Relaxed structures: Rh4Ni

Films of Rh4Ni were cut with (001) or (101) faces. Each has the bulk's composition, and bare surfaces. Indices refer to the conventional cell of the ordered crystal (I4/mmm). On the cubic axes of the simpler crystal in which Ni and Rh aren't told apart, (001) is of the type {100} and (101) is of the type {551}. The in-plane lattice was held at the bulk's, and all atoms relaxed.

The (001) surface of Rh4Ni (I4/mmm), 18.2 Å film, relaxed in r2SCAN:
10
Lattice="2.6781 0 0 0 2.6781 0 0 0 29.3335" pbc="T T F"
Rh 1.339 1.339 6.554
Rh 0 0 8.374
Ni 1.339 1.339 10.096
Rh 0 0 11.815
Rh 1.339 1.339 13.72
Rh 0 0 15.614
Rh 1.339 1.339 17.518
Ni 0 0 19.238
Rh 1.339 1.339 20.96
Rh 0 0 22.779

The (001) surface of Rh4Ni (I4/mmm), 18.2 Å film, relaxed in PBEsol:
10
Lattice="2.6618 0 0 0 2.6618 0 0 0 29.3335" pbc="T T F"
Rh 1.331 1.331 6.564
Rh 0 0 8.372
Ni 1.331 1.331 10.105
Rh 0 0 11.832
Rh 1.331 1.331 13.723
Rh 0 0 15.61
Rh 1.331 1.331 17.502
Ni 0 0 19.229
Rh 1.331 1.331 20.961
Rh 0 0 22.769

The (001) surface of Rh4Ni (I4/mmm), 18.2 Å film, relaxed in r2SCAN+rVV10:
10
Lattice="2.6697 0 0 0 2.6697 0 0 0 29.3335" pbc="T T F"
Rh 1.335 1.335 6.575
Rh 0 0 8.394
Ni 1.335 1.335 10.111
Rh 0 0 11.824
Rh 1.335 1.335 13.722
Rh 0 0 15.611
Rh 1.335 1.335 17.509
Ni 0 0 19.223
Rh 1.335 1.335 20.939
Rh 0 0 22.759

The (101) surface of Rh4Ni (I4/mmm), 7.9 Å film, relaxed in r2SCAN:
15
Lattice="2.6781 0 0 -1.339 9.2307 0 0 0 20.4035" pbc="T T F"
Rh 0 7.781 6.643
Rh 0 3.993 7.141
Ni 0 0.43 7.635
Rh 1.339 6.048 8.079
Rh 1.339 2.261 8.596
Rh 0 8.104 9.159
Rh 0 4.352 9.646
Ni 0 0.771 10.202
Rh 1.339 6.42 10.757
Rh 1.339 2.668 11.245
Rh 0 8.511 11.807
Rh 0 4.724 12.325
Ni 0 1.111 12.768
Rh 1.339 6.78 13.263
Rh 1.339 2.991 13.761

The (101) surface of Rh4Ni (I4/mmm), 7.9 Å film, relaxed in PBEsol:
15
Lattice="2.6618 0 0 -1.3309 9.2123 0 0 0 20.4035" pbc="T T F"
Rh 0 7.759 6.659
Rh 0 3.992 7.152
Ni 0 0.429 7.653
Rh 1.331 6.035 8.09
Rh 1.331 2.275 8.605
Rh 0 8.08 9.169
Rh 0 4.345 9.658
Ni 0 0.769 10.202
Rh 1.331 6.405 10.745
Rh 1.331 2.671 11.235
Rh 0 8.476 11.799
Rh 0 4.715 12.314
Ni 0 1.11 12.751
Rh 1.331 6.759 13.251
Rh 1.331 2.991 13.744

The (101) surface of Rh4Ni (I4/mmm), 7.9 Å film, relaxed in r2SCAN+rVV10:
15
Lattice="2.6697 0 0 -1.3348 9.1989 0 0 0 20.4035" pbc="T T F"
Rh 0 7.749 6.645
Rh 0 3.975 7.144
Ni 0 0.43 7.633
Rh 1.335 6.025 8.086
Rh 1.335 2.252 8.604
Rh 0 8.079 9.158
Rh 0 4.336 9.65
Ni 0 0.768 10.202
Rh 1.335 6.399 10.753
Rh 1.335 2.656 11.245
Rh 0 8.483 11.8
Rh 0 4.71 12.317
Ni 0 1.106 12.771
Rh 1.335 6.76 13.26
Rh 1.335 2.986 13.759
